Relaxed structures: Ag3Sb

The amount of Si in strained Ag3Sb was varied, by putting it in place of one Sb atom in cells of 32 and 16 atoms. In each cell the atoms and the lattice normal to the strained plane relaxed.

Ag3Sb (Pmmn), under +1% of biaxial strain in the (010) plane, relaxed in PBE:
{"group": "Pmmn", "origin": 2, "cell": {"a": 4.95, "b": 5.967, "c": 5.44}, "sites": [["Ag", "2b", 0.25, 0.75, 0.3237], ["Ag", "4e", 0.25, 0.5016, 0.8465], ["Sb", "2a", 0.25, 0.25, 0.3352]]}

Si substituting for Sb in Ag3Sb (Pmmn), under +1% of biaxial strain in the (010) plane, 12.5% Si, relaxed in PBE:
{"group": "Imm2", "cell": {"a": 9.9, "b": 11.82, "c": 10.88}, "sites": [["Ag", "4c", 0.238, 0, 0.8278], ["Ag", "4c", 0.2499, 0, 0.3389], ["Ag", "4d", 0, 0.122, 0.4312], ["Ag", "4d", 0, 0.1245, 0.9161], ["Ag", "4d", 0, 0.2407, 0.6666], ["Ag", "4d", 0, 0.2492, 0.1612], ["Ag", "4d", 0, 0.3736, 0.4239], ["Ag", "4d", 0, 0.3739, 0.9255], ["Ag", "8e", 0.2435, 0.1218, 0.5822], ["Ag", "8e", 0.2499, 0.3757, 0.5735], ["Sb", "2a", 0, 0, 0.167], ["Sb", "2b", 0, 0.5, 0.1682], ["Sb", "2b", 0, 0.5, 0.6665], ["Sb", "8e", 0.2485, 0.2481, 0.3332], ["Si", "2a", 0, 0, 0.6606]]}

Si substituting for Sb in Ag3Sb (Pmmn), under +1% of biaxial strain in the (010) plane, 25% Si, relaxed in PBE:
{"group": "Fmm2", "cell": {"a": 9.9, "b": 11.701, "c": 10.88}, "sites": [["Ag", "8c", 0, 0.1215, 0.5726], ["Ag", "8c", 0, 0.127, 0.0737], ["Ag", "8c", 0, 0.2391, 0.3328], ["Ag", "8d", 0.2312, 0, 0.1749], ["Ag", "16e", 0.2449, 0.1223, 0.4219], ["Sb", "4a", 0, 0, 0.8306], ["Sb", "8b", 0.25, 0.25, 0.1658], ["Si", "4a", 0, 0, 0.3424]]}
